Crystal record: Fe2Ru5Si (Pbam)

This crystal was built from Fe2Rh5Si (Pbam) by replacing Rh by Ru.

We optimised the atoms and lattice with plane-wave r2SCAN, keeping the symmetry. For comparison we relaxed it with the hybrid HSE06 and PBEsol.

Computing times, on virtual CPUs of a shared AMD EPYC server
Method | k-points | One run
r2SCAN | 6×3×8 | 95 s on 2 CPUs
PBEsol | 6×3×8 | 2 min on 1 CPU
HSE06 | 6×3×8 | 82 s on 16 CPUs
PBEsol+DMFT (w2dynamics) | 8×8×4 | not given
One run is the wall time to compute the 16-atom cell from scratch, at fixed geometry with those k-points, plus any analysis of its bands, orbitals and charges, which differs between methods. DMFT's k-points and times are for primitive cells, which can have fewer atoms, and one run covers its bands and all the iterations of its loop.

r2SCAN tends to overstate a metal's moments. HSE06 tends to make a metal's bands too wide and its moments too large, so a GGA is often nearer to measurement. Bulk Fe2Ru5Si was computed with parallel spins. At its relaxed geometry under PBEsol, the lower of two antiparallel starts ends about 20 meV per magnetic atom lower, so the moment, gap and stability given are not the ground state's. That test may not hold for r2SCAN, which finds much larger moments.

The crystal is orthorhombic (Pbam). Its primitive cell in fractional coordinates:
a, b, c = 5.154, 9.967, 4.037 Å; α, β, γ = 90°, 90°, 90°
Si 0 0.5 0.5
Si 0.5 0 0.5
Fe 0.1568 0.1352 0
Fe 0.8432 0.8648 0
Fe 0.6568 0.3648 0
Fe 0.3432 0.6352 0
Ru 0 0 0.5
Ru 0.5 0.5 0.5
Ru 0.1675 0.3898 0
Ru 0.8325 0.6102 0
Ru 0.6675 0.1102 0
Ru 0.3325 0.8898 0
Ru 0.1242 0.7347 0.5
Ru 0.8758 0.2653 0.5
Ru 0.6242 0.7653 0.5
Ru 0.3758 0.2347 0.5

Formation energy (eV/atom): r2SCAN gives −0.083, HSE06 gives −0.158, PBEsol gives −0.082
Spin moment per atom (μB): r2SCAN gives 0.71, HSE06 gives 0.71, PBEsol gives 0.43
Volume per atom (Å³): r2SCAN gives 12.96, HSE06 gives 13.01, PBEsol gives 12.57
Bulk modulus (GPa): r2SCAN gives 265, PBEsol gives 271

It has no band gap in r2SCAN. It has none in HSE06 either. Dynamical mean-field theory (PBEsol+DMFT in w2dynamics; U = 6.6 eV and J = 0.82 eV on Fe d; U = 4.7 eV and J = 0.62 eV on Ru d) describes the paramagnet at 600 K. Such results depend on U and J. The paramagnet is a bad metal, in which d electrons of Fe scatter too strongly to form quasiparticles, so it has no mass enhancement. It has unscreened d moments of up to 1.9 μB.

At 0 K, the machine-learned potential MACE-MPA-0 finds it unstable, with imaginary vibration in a supercell of 64 atoms (down to 34i cm⁻¹).